Orthorhombic CoPtCuAl3 from first principles

CoPtCuAl3 was built from Ru2CuAl3 (Cmmm) by making a 2 + 2 superlattice of Ru and Pt (001) planes, then replacing Ru by Co.

How was it computed?
r2SCAN: meta-GGA DFT (VASP), gave the structure
PET-OMat-S: machine-learned potential, relaxed for itself

Computing times, on virtual CPUs of a shared Intel Xeon server
Method | k-points | One run
r2SCAN (VASP) | 8×8×3 | 5 min on 16 CPUs
PET-OMat-S | n/a | under 1 s on 1 CPU
One run is the wall time to compute the 24-atom cell from scratch, at fixed geometry with those k-points, plus any analysis of its bands, orbitals and charges, which differs between methods.

The properties listed below are for a state with no moment on Co. The density of states is a broadened average over interpolated bands, and can be 20% or more from the value at the Fermi level itself.

Where are the atoms?
The crystal is orthorhombic, Cmmm (No. 65), with a = 4.089 Å, b = 12.339 Å, c = 12.244 Å. Its sites are Al 2c (0, 1/2, 1/2), 4l (0, 1/2, 0.2334), 2b (0, 1/2, 0), 4j (0, 0.1677, 1/2), 8n (0, 0.1686, 0.2292), 4i (0, 0.1727, 0); Cu 4k (0, 0, 0.3730), 4k (0, 0, 0.1164); Pt 8n (0, 0.3371, 0.3595); Co 8n (0, 0.3344, 0.1154).

What does the calculation predict?
Property | r2SCAN | PET-OMat-S
Formation energy (eV/atom) | −0.606 | −0.592
Volume per atom (Å³) | 12.87 | 13.23
Bulk modulus (GPa) | n/a | 153
Density of states within 0.4 eV of E_F (states/eV per atom) | 0.39 | n/a

It has no band gap in r2SCAN.

What is known of its stability?
At 0 K, PET-OMat-S finds no imaginary vibration in a supercell of 48 atoms.